Computed properties of AgAuO2 (Cmcm)

This crystal was modelled from NaAuO2 (Cmcm) by replacing Na by Ag.

PBEsol: plane-wave DFT (GPAW), gave the structure
MACE-MPA-0: machine-learned potential, relaxed for itself
r2SCAN: meta-GGA DFT (VASP), at the PBEsol geometry

Computing times, on virtual CPUs of a shared Intel Xeon server
Method | k-points | One run
PBEsol (GPAW) | 12×12×7 | 4.4 min on 8 CPUs
r2SCAN (VASP) | 12×12×7 | not given
MACE-MPA-0 | n/a | under 1 s on 1 CPU
One run is the wall time to compute the 8-atom cell from scratch, at fixed geometry with those k-points, plus any analysis of its bands, orbitals and charges, which differs between methods.

A machine-learned potential finds that this structure, once disturbed, distorts and gains at least 118 meV per atom. The density of states is a broadened average over interpolated bands, and can be 20% or more from the value at the Fermi level itself.

The crystal is orthorhombic (Cmcm). Its primitive cell in POSCAR format:
AgAuO2
1.0
-5.6195 0 1.732
5.6196 0 1.7318
0 6.0128 0
O Ag Au
4 2 2
Direct
0.8746 0.1254 0.5007
0.1254 0.8746 0.4993
0.8746 0.1254 0.9993
0.1254 0.8746 0.0007
0.288 0.712 0.25
0.712 0.288 0.75
0.9988 0.0012 0.75
0.0012 0.9988 0.25

At 0 K, MACE-MPA-0 finds it unstable, with imaginary vibration at the zone centre (down to 27i cm⁻¹). In PBEsol it is unstable against its elements.

Method | Formation energy (eV/atom) | Volume per atom (Å³) | Density of states at E_F (states/eV per atom)
PBEsol | 0.088 | 14.63 | 0.16
MACE-MPA-0 | −0.119 | 15.88 | n/a
r2SCAN | n/a | n/a | 0.08

It has no band gap in PBEsol, and the states at the Fermi level are mainly O p, Au d and Ag d. In VASP, PBEsol gives a formation energy of −0.014 eV/atom.